Relaxed structures: Cd2Zn3S4Se

One point defect at a time was put into Cd2Zn3S4Se: Zn vacancy (next to 4 S); Se interstitial. The perfect cell has 40 atoms. Its lattice was held, and the atoms relaxed.

Cd2Zn3S4Se (R3m), relaxed in PBE:
{"group": "R3m", "cell": {"a": 4.016, "c": 49.655}, "sites": [["Cd", "3a", 0, 0, 0.2702], ["Cd", "3a", 0, 0, 0.8655], ["S", "3a", 0, 0, 0.0503], ["S", "3a", 0, 0, 0.3218], ["S", "3a", 0, 0, 0.5122], ["S", "3a", 0, 0, 0.9168], ["Se", "3a", 0, 0, 0.781], ["Zn", "3a", 0, 0, 0.0028], ["Zn", "3a", 0, 0, 0.465], ["Zn", "3a", 0, 0, 0.7311]]}

A neutral Zn vacancy (next to 4 S) in Cd2Zn3S4Se (R3m), 40-atom cell, spin-polarized, relaxed in PBE:
{"group": "R3m", "cell": {"a": 8.032, "c": 49.655}, "sites": [["Cd", "3a", 0, 0, 0.271], ["Cd", "3a", 0, 0, 0.8663], ["Cd", "9b", 0.0001, 0.5, 0.8659], ["Cd", "9b", 0.0011, 0.5005, 0.2714], ["S", "3a", 0, 0, 0.0502], ["S", "3a", 0, 0, 0.3222], ["S", "3a", 0, 0, 0.512], ["S", "3a", 0, 0, 0.9172], ["S", "9b", 0.0001, 0.5, 0.9167], ["S", "9b", 0.0006, 0.5003, 0.5122], ["S", "9b", 0.0008, 0.5004, 0.0504], ["S", "9b", 0.0148, 0.5074, 0.3218], ["Se", "3a", 0, 0, 0.7808], ["Se", "9b", 0.0006, 0.5003, 0.7807], ["Zn", "3a", 0, 0, 0.4648], ["Zn", "3a", 0, 0, 0.7302], ["Zn", "9b", 0.0001, 0.5, 0.4651], ["Zn", "9b", 0.0058, 0.5029, 0.7298], ["Zn", "9b", 0.1691, 0.3381, 0.3358]]}

A neutral Se interstitial in Cd2Zn3S4Se (R3m), 40-atom cell, relaxed in PBE:
41
Lattice="-8.0321 0 0 4.0161 -6.956 0 4.0161 -2.3187 16.5515" pbc="T T T"
Zn -0.092 -0.068 0.148
Zn -4.235 -0.187 0.213
Zn -5.877 -3.421 0.296
Zn -2.101 -3.442 0.255
S -0.01 -6.976 2.527
S 4.018 -6.975 2.497
S -2.004 -3.486 2.578
S 2.016 -3.49 2.586
Zn -2.015 -5.816 3.219
Zn 2.025 -5.834 3.199
Zn -0.003 -2.305 3.236
Zn -3.999 -2.32 3.271
Se -1.986 -5.802 5.685
Se 2.056 -5.815 5.662
Se -3.987 -2.314 5.72
Se 0.024 -2.295 5.691
Zn 0.052 -4.633 6.447
Zn -3.989 -4.634 6.545
Zn -5.992 -1.159 6.555
Zn -1.985 -1.155 6.571
S 0.129 -4.606 8.765
S 2.038 -8.098 8.906
S 6.075 -8.108 8.885
S 4.069 -4.604 8.881
Cd -1.884 -5.738 9.701
Cd 0.038 -2.339 9.82
Cd 2.06 -5.768 9.871
Cd -3.978 -2.3 9.923
S -1.612 -5.617 12.207
S 0.064 -2.288 12.337
S 2.151 -5.705 12.395
S -3.974 -2.281 12.467
Cd 4.338 -6.795 12.857
Cd -1.938 -3.413 13.427
Cd 0.205 -6.926 13.471
Cd 2.026 -3.404 13.483
Se 5.161 -7.314 15.37
S 2.926 -7.493 15.685
S 0.012 -7.025 16.027
S -2.155 -3.631 15.973
S 1.911 -3.571 16.039
